Cubic ZnCuTi4S8 from first principles

ZnCuTi4S8 was derived from CuTi2S4 (Fd-3m) by replacing 50% of the Cu by Zn in an ordered pattern.

We optimised the atoms and lattice with plane-wave PBEsol in VASP, keeping the symmetry. For comparison we relaxed it with the machine-learned potential PET-MAD-S 1.6.

Computing times, on virtual CPUs of a shared server
Method | k-points | One run
PBEsol (VASP) | 6×6×6 | 1.7 min on 6 CPUs
PET-MAD-S 1.6 | n/a | under 1 s on 1 CPU
One run is the wall time to compute the 14-atom cell from scratch, at fixed geometry with those k-points, plus any analysis of its bands, orbitals and charges, which differs between methods.

The density of states is a broadened average over interpolated bands, and can be 20% or more from the value at the Fermi level itself. The orbitals' densities at the program's own Fermi level add up to more than the PBEsol density of states. Two such values in three are over 10% too low, and some by half. The formation energy's elemental references include the S8 molecule.

The crystal is cubic, F-43m (No. 216), with a = 9.939 Å. Its sites are S 16e (0.118, 0.118, 0.882), 16e (0.128, 0.128, 0.372); Ti 16e (0.131, 0.131, 0.131); Zn 4d (1/4, 1/4, 3/4); Cu 4b (0, 0, 1/2).

At 0 K, PET-MAD-S 1.6 finds no imaginary vibration at the zone centre. Its PBEsol energy of mixing from CuTi2S4 and ZnTi2S4 in the I41/amd structure is −8 meV/atom.

Formation energy (eV/atom): PBEsol gives −1.253, PET-MAD-S 1.6 gives −1.424
Volume per atom (Å³): PBEsol gives 17.53, PET-MAD-S 1.6 gives 18.07
Bulk modulus (GPa): PET-MAD-S 1.6 gives 94
Density of states within 0.4 eV of E_F (states/eV per atom): PBEsol gives 0.56

It has no band gap in PBEsol, and the states at the Fermi level are mainly Ti d. The tight-binding model GFN1-xTB disagrees on the density of states within 0.4 eV of E_F, giving 1.18 states/eV per atom.